Monoclinic Pt2LiAg3H4 from first principles

This crystal was modelled from PtAg2H2 (Immm; itself made from Li2PtH2 by substitution) by replacing 25% of the Ag by Li in an ordered pattern.

PBEsol: plane-wave DFT (GPAW), gave the structure
PET-OMat-S: machine-learned potential, relaxed for itself

Computing times, on virtual CPUs of a shared server
Method | k-points | One run
PBEsol (GPAW) | 7×7×7 | 2.9 min on 4 CPUs
SCAN (VASP) | 7×7×7 | not given
PET-OMat-S | n/a | under 1 s on 1 CPU
One run is the wall time to compute the 10-atom cell from scratch, at fixed geometry with those k-points, plus any analysis of its bands, orbitals and charges, which differs between methods.

The density of states is a broadened average over interpolated bands, and can be 20% or more from the value at the Fermi level itself.

The crystal is monoclinic (C2). Its primitive cell in extended XYZ format, in Å:
10
Lattice="3.6664 2.9046 0 -3.6705 2.9097 0 -1.8332 -1.4523 5.1948" pbc="T T T"
H 0 0 1.656
H -0.002 2.907 1.65
H -1.835 1.455 3.483
H 1.833 1.452 3.503
Li 0 0 3.771
Ag -0.002 2.907 3.575
Ag -1.835 1.455 1.583
Ag 1.833 1.452 1.596
Pt 1.833 1.452 5.186
Pt -1.835 1.455 5.166

Property | PBEsol | PET-OMat-S
Formation energy (eV/atom) | −0.058 | −0.058
Volume per atom (Å³) | 11.08 | 11.75
Bulk modulus (GPa) | n/a | 79
Density of states within 0.4 eV of E_F (states/eV per atom) | 0.14 | n/a

It has no band gap in PBEsol.

At 0 K, PET-OMat-S finds it unstable, with imaginary vibration in a supercell of 80 atoms (down to 218i cm⁻¹).